Relaxed structures: WSSe

Shear strain was applied to WSSe between [0001] and [11-20]. The strain is the decrease of the right angle between them, in hundredths of a radian. Only the atoms relaxed in the strained cells.

WSSe (P63mc), relaxed in LDA (VASP):
{"group": "P6_3mc", "cell": {"a": 3.191, "c": 12.468}, "sites": [["S", "2b", "1/3", "2/3", 0.6225], ["Se", "2b", "1/3", "2/3", 0.8822], ["W", "2b", "1/3", "2/3", 0.2453]]}

WSSe (P63mc), +1.8% shear strain between [0001] and [11-20], relaxed in PBE+D3(BJ) (our DFT code):
{"group": "Cc", "cell": {"a": 3.215, "b": 5.569, "c": 12.437, "beta": 91.03}, "sites": [["S", "4a", 0.0084, 0.3341, 0.3786], ["Se", "4a", 0.4913, 0.1659, 0.6165], ["W", "4a", 0.0003, 0.3326, 0.7548]]}

WSSe (P63mc), +1.8% shear strain between [0001] and [11-20], relaxed in LDA (VASP):
{"group": "Cc", "cell": {"a": 3.191, "b": 5.526, "c": 12.468, "beta": 91.03}, "sites": [["S", "4a", 0.0085, 0.3341, 0.3775], ["Se", "4a", 0.4912, 0.1659, 0.6178], ["W", "4a", 0.0003, 0.3325, 0.7547]]}

WSSe (P63mc), +3.6% shear strain between [0001] and [11-20], relaxed in PBE+D3(BJ) (our DFT code):
{"group": "Cc", "cell": {"a": 3.216, "b": 5.569, "c": 12.439, "beta": 92.06}, "sites": [["S", "4a", 0.0169, 0.3368, 0.3787], ["Se", "4a", 0.4825, 0.1632, 0.6165], ["W", "4a", 0.0007, 0.3299, 0.7548]]}

WSSe (P63mc), +3.6% shear strain between [0001] and [11-20], relaxed in LDA (VASP):
{"group": "Cc", "cell": {"a": 3.191, "b": 5.526, "c": 12.47, "beta": 92.06}, "sites": [["S", "4a", 0.017, 0.3366, 0.3775], ["Se", "4a", 0.4823, 0.1633, 0.6178], ["W", "4a", 0.0007, 0.33, 0.7547]]}

WSSe (P63mc), +5.4% shear strain between [0001] and [11-20], relaxed in PBE+D3(BJ) (our DFT code):
{"group": "Cc", "cell": {"a": 3.216, "b": 5.569, "c": 12.442, "beta": 93.09}, "sites": [["S", "4a", 0.0255, 0.3408, 0.3787], ["Se", "4a", 0.4735, 0.1591, 0.6165], ["W", "4a", 0.001, 0.3259, 0.7548]]}

WSSe (P63mc), +5.4% shear strain between [0001] and [11-20], relaxed in LDA (VASP):
{"group": "Cc", "cell": {"a": 3.192, "b": 5.526, "c": 12.472, "beta": 93.09}, "sites": [["S", "4a", 0.0257, 0.3403, 0.3775], ["Se", "4a", 0.4733, 0.1596, 0.6177], ["W", "4a", 0.001, 0.3263, 0.7547]]}
